Ni2ZrTi (P-1)

Ni2ZrTi was modelled from NiTi (P21/m) by making a 4 + 4 superlattice of Ti and Zr (010) planes.

PBEsol: plane-wave DFT (VASP), gave the structure
PET-OMat-S: machine-learned potential, relaxed for itself

Computing times, on virtual CPUs of a shared Intel Xeon server
Method | k-points | One run
PBEsol (VASP) | 12×7×2 | 4 min on 16 CPUs
PET-OMat-S | n/a | under 1 s on 1 CPU
One run is the wall time to compute the 16-atom cell from scratch, at fixed geometry with those k-points, plus any analysis of its bands, orbitals and charges, which differs between methods.

The relaxed crystal lies within 0.1 Å of the higher symmetry C2/m. In a test of crystals so near a higher symmetry, about one in twenty had stopped over 1 meV per atom short of its minimum. The properties listed below are for a state with no moment on Ni. The density of states is a broadened average over interpolated bands, and can be 20% or more from the value at the Fermi level itself.

The crystal is triclinic (P-1). Its primitive cell in extended XYZ format, in Å:
16
Lattice="0.8275 -2.9929 -0.0001 -5.039 0.2365 0.0057 0.0188 0.0042 -15.8636" pbc="T T T"
Zr -1.293 -0.356 -15.055
Zr -1.279 -0.352 -10.843
Zr -2.905 -2.398 -12.946
Zr -2.89 -2.394 -8.734
Ti -1.311 -0.36 -3.033
Ti -1.277 -0.35 -6.755
Ti -2.925 -2.404 -1.172
Ti -2.891 -2.395 -4.894
Ni -3.834 -1.043 -15.06
Ni -3.824 -1.041 -3.031
Ni -3.841 -1.046 -6.738
Ni -3.847 -1.046 -10.842
Ni -0.336 -1.704 -12.948
Ni -0.361 -1.709 -1.188
Ni -0.378 -1.714 -4.895
Ni -0.349 -1.708 -8.73

Property | PBEsol | PET-OMat-S
Formation energy (eV/atom) | −0.413 | −0.408
Volume per atom (Å³) | 14.76 | 15.29
Bulk modulus (GPa) | n/a | 142
Density of states within 0.4 eV of E_F (states/eV per atom) | 0.86 | n/a

It has no band gap in PBEsol, and the states at the Fermi level are mainly Ti d, Ni d and Zr d.

At 0 K, PET-OMat-S finds a vibration that is very soft or unstable.